Relaxed structures: K2TiWN4

In K2TiWN4, every K atom was replaced by Na, Rb or Cs. Each began in the structure of K2TiWN4, and the atoms and the lattice relaxed within its symmetry.

K2TiWN4 (I-4), relaxed in PBEsol (our DFT code):
{"group": "I-4", "cell": {"a": 5.711, "c": 8.417}, "sites": [["K", "2a", 0, 0, 0], ["K", "2d", 0, 0.5, 0.75], ["N", "8g", 0.1086, 0.254, 0.3744], ["Ti", "2b", 0, 0, 0.5], ["W", "2c", 0, 0.5, 0.25]]}

K2TiWN4 (I-4), relaxed in WC (Quantum ESPRESSO):
{"group": "I-4", "cell": {"a": 5.72, "c": 8.44}, "sites": [["K", "2a", 0, 0, 0], ["K", "2d", 0, 0.5, 0.75], ["N", "8g", 0.1091, 0.2535, 0.3746], ["Ti", "2b", 0, 0, 0.5], ["W", "2c", 0, 0.5, 0.25]]}

K2TiWN4 (I-4), relaxed in r2SCAN+SOC (our DFT code):
{"group": "I-4", "cell": {"a": 5.749, "c": 8.4}, "sites": [["K", "2a", 0, 0, 0], ["K", "2d", 0, 0.5, 0.75], ["N", "8g", 0.1055, 0.2546, 0.3743], ["Ti", "2b", 0, 0, 0.5], ["W", "2c", 0, 0.5, 0.25]]}

K2TiWN4 (I-4), relaxed in MS-PBEl (VASP):
{"group": "I-4", "cell": {"a": 5.82, "c": 8.529}, "sites": [["K", "2a", 0, 0, 0], ["K", "2d", 0, 0.5, 0.75], ["N", "8g", 0.0983, 0.2541, 0.374], ["Ti", "2b", 0, 0, 0.5], ["W", "2c", 0, 0.5, 0.25]]}

K2TiWN4 (I-4), relaxed in PBEsol0+SOC (our DFT code):
{"group": "I-4", "cell": {"a": 5.694, "c": 8.347}, "sites": [["K", "2a", 0, 0, 0], ["K", "2d", 0, 0.5, 0.75], ["N", "8g", 0.1057, 0.2542, 0.3744], ["Ti", "2b", 0, 0, 0.5], ["W", "2c", 0, 0.5, 0.25]]}

Na2TiWN4 (I-4), relaxed in PBEsol (our DFT code):
{"group": "I-4", "cell": {"a": 5.24, "c": 8.553}, "sites": [["N", "8g", 0.1576, 0.2539, 0.3736], ["Na", "2a", 0, 0, 0], ["Na", "2d", 0, 0.5, 0.75], ["Ti", "2b", 0, 0, 0.5], ["W", "2c", 0, 0.5, 0.25]]}

Na2TiWN4 (I-4), relaxed in r2SCAN+SOC (our DFT code):
{"group": "I-4", "cell": {"a": 5.254, "c": 8.539}, "sites": [["N", "8g", 0.1576, 0.2547, 0.3734], ["Na", "2a", 0, 0, 0], ["Na", "2d", 0, 0.5, 0.75], ["Ti", "2b", 0, 0, 0.5], ["W", "2c", 0, 0.5, 0.25]]}

Na2TiWN4 (I-4), relaxed in MS-PBEl (VASP):
{"group": "I-4", "cell": {"a": 5.295, "c": 8.628}, "sites": [["N", "8g", 0.1553, 0.2542, 0.3732], ["Na", "2a", 0, 0, 0], ["Na", "2d", 0, 0.5, 0.75], ["Ti", "2b", 0, 0, 0.5], ["W", "2c", 0, 0.5, 0.25]]}

Na2TiWN4 (I-4), relaxed in PBEsol0+SOC (our DFT code):
{"group": "I-4", "cell": {"a": 5.222, "c": 8.466}, "sites": [["N", "8g", 0.1561, 0.2542, 0.3736], ["Na", "2a", 0, 0, 0], ["Na", "2d", 0, 0.5, 0.75], ["Ti", "2b", 0, 0, 0.5], ["W", "2c", 0, 0.5, 0.25]]}

Na2TiWN4 (I-4), relaxed in WC (SIESTA):
{"group": "I-4", "cell": {"a": 5.277, "c": 8.53}, "sites": [["N", "8g", 0.1573, 0.2537, 0.3739], ["Na", "2a", 0, 0, 0], ["Na", "2d", 0, 0.5, 0.75], ["Ti", "2b", 0, 0, 0.5], ["W", "2c", 0, 0.5, 0.25]]}

Rb2TiWN4 (I-4), relaxed in PBEsol (our DFT code):
{"group": "I-4", "cell": {"a": 5.88, "c": 8.471}, "sites": [["N", "8g", 0.0837, 0.2535, 0.3743], ["Rb", "2a", 0, 0, 0], ["Rb", "2d", 0, 0.5, 0.75], ["Ti", "2b", 0, 0, 0.5], ["W", "2c", 0, 0.5, 0.25]]}

Rb2TiWN4 (I-4), relaxed in r2SCAN+SOC (our DFT code):
{"group": "I-4", "cell": {"a": 5.922, "c": 8.486}, "sites": [["N", "8g", 0.078, 0.254, 0.3741], ["Rb", "2a", 0, 0, 0], ["Rb", "2d", 0, 0.5, 0.75], ["Ti", "2b", 0, 0, 0.5], ["W", "2c", 0, 0.5, 0.25]]}

Rb2TiWN4 (I-4), relaxed in MS-PBEl (VASP):
{"group": "I-4", "cell": {"a": 5.997, "c": 8.604}, "sites": [["N", "8g", 0.0692, 0.2536, 0.3738], ["Rb", "2a", 0, 0, 0], ["Rb", "2d", 0, 0.5, 0.75], ["Ti", "2b", 0, 0, 0.5], ["W", "2c", 0, 0.5, 0.25]]}

Rb2TiWN4 (I-4), relaxed in PBEsol0+SOC (our DFT code):
{"group": "I-4", "cell": {"a": 5.858, "c": 8.413}, "sites": [["N", "8g", 0.0801, 0.2537, 0.3742], ["Rb", "2a", 0, 0, 0], ["Rb", "2d", 0, 0.5, 0.75], ["Ti", "2b", 0, 0, 0.5], ["W", "2c", 0, 0.5, 0.25]]}

Rb2TiWN4 (I-4), relaxed in WC (SIESTA):
{"group": "I-4", "cell": {"a": 5.891, "c": 8.452}, "sites": [["N", "8g", 0.087, 0.2534, 0.3746], ["Rb", "2a", 0, 0, 0], ["Rb", "2d", 0, 0.5, 0.75], ["Ti", "2b", 0, 0, 0.5], ["W", "2c", 0, 0.5, 0.25]]}

Cs2TiWN4 (I-4), relaxed in PBEsol (our DFT code):
{"group": "I-4", "cell": {"a": 6.06, "c": 8.596}, "sites": [["Cs", "2a", 0, 0, 0], ["Cs", "2d", 0, 0.5, 0.75], ["N", "8g", 0.0421, 0.2528, 0.374], ["Ti", "2b", 0, 0, 0.5], ["W", "2c", 0, 0.5, 0.25]]}

Cs2TiWN4 (I-4), relaxed in WC (Quantum ESPRESSO):
{"group": "I-4", "cell": {"a": 6.061, "c": 8.603}, "sites": [["Cs", "2a", 0, 0, 0], ["Cs", "2d", 0, 0.5, 0.75], ["N", "8g", 0.0464, 0.2525, 0.3742], ["Ti", "2b", 0, 0, 0.5], ["W", "2c", 0, 0.5, 0.25]]}

Cs2TiWN4 (I-4), relaxed in r2SCAN+SOC (our DFT code):
{"group": "I-4", "cell": {"a": 6.115, "c": 8.654}, "sites": [["Cs", "2a", 0, 0, 0], ["Cs", "2d", 0, 0.5, 0.75], ["N", "8g", 0.0212, 0.2531, 0.3735], ["Ti", "2b", 0, 0, 0.5], ["W", "2c", 0, 0.5, 0.25]]}

Cs2TiWN4 (I-4), relaxed in PBEsol0+SOC (our DFT code):
{"group": "I-4", "cell": {"a": 6.039, "c": 8.555}, "sites": [["Cs", "2a", 0, 0, 0], ["Cs", "2d", 0, 0.5, 0.75], ["N", "8g", 0.033, 0.2529, 0.3738], ["Ti", "2b", 0, 0, 0.5], ["W", "2c", 0, 0.5, 0.25]]}

Rb2TiWN4 (I-4), held on the lattice of K2TiWN4, relaxed in r2SCAN (our DFT code):
{"group": "I-4", "cell": {"a": 5.75, "c": 8.403}, "sites": [["N", "8g", 0.0963, 0.2535, 0.3743], ["Rb", "2a", 0, 0, 0], ["Rb", "2d", 0, 0.5, 0.75], ["Ti", "2b", 0, 0, 0.5], ["W", "2c", 0, 0.5, 0.25]]}

Rb2TiWN4 (I-4), held on the lattice of K2TiWN4, relaxed in PBEsol (our DFT code):
{"group": "I-4", "cell": {"a": 5.711, "c": 8.417}, "sites": [["N", "8g", 0.1002, 0.253, 0.3744], ["Rb", "2a", 0, 0, 0], ["Rb", "2d", 0, 0.5, 0.75], ["Ti", "2b", 0, 0, 0.5], ["W", "2c", 0, 0.5, 0.25]]}

Rb2TiWN4 (I-4), held on the lattice of K2TiWN4, relaxed in r2SCAN+SOC (our DFT code):
{"group": "I-4", "cell": {"a": 5.749, "c": 8.4}, "sites": [["N", "8g", 0.0961, 0.2536, 0.3742], ["Rb", "2a", 0, 0, 0], ["Rb", "2d", 0, 0.5, 0.75], ["Ti", "2b", 0, 0, 0.5], ["W", "2c", 0, 0.5, 0.25]]}

Rb2TiWN4 (I-4), held on the lattice of K2TiWN4, relaxed in MS-PBEl (VASP):
{"group": "I-4", "cell": {"a": 5.82, "c": 8.53}, "sites": [["N", "8g", 0.0892, 0.2532, 0.374], ["Rb", "2a", 0, 0, 0], ["Rb", "2d", 0, 0.5, 0.75], ["Ti", "2b", 0, 0, 0.5], ["W", "2c", 0, 0.5, 0.25]]}

Rb2TiWN4 (I-4), held on the lattice of K2TiWN4, relaxed in HSE06 (our DFT code):
{"group": "I-4", "cell": {"a": 5.749, "c": 8.437}, "sites": [["N", "8g", 0.092, 0.2532, 0.374], ["Rb", "2a", 0, 0, 0], ["Rb", "2d", 0, 0.5, 0.75], ["Ti", "2b", 0, 0, 0.5], ["W", "2c", 0, 0.5, 0.25]]}

Rb2TiWN4 (I-4), held on the lattice of K2TiWN4, relaxed in PBEsol0+SOC (our DFT code):
{"group": "I-4", "cell": {"a": 5.694, "c": 8.348}, "sites": [["N", "8g", 0.0972, 0.2533, 0.3743], ["Rb", "2a", 0, 0, 0], ["Rb", "2d", 0, 0.5, 0.75], ["Ti", "2b", 0, 0, 0.5], ["W", "2c", 0, 0.5, 0.25]]}

Rb2TiWN4 (I-4), held on the lattice of K2TiWN4, relaxed in WC (SIESTA):
{"group": "I-4", "cell": {"a": 5.726, "c": 8.392}, "sites": [["N", "8g", 0.1029, 0.2529, 0.3747], ["Rb", "2a", 0, 0, 0], ["Rb", "2d", 0, 0.5, 0.75], ["Ti", "2b", 0, 0, 0.5], ["W", "2c", 0, 0.5, 0.25]]}
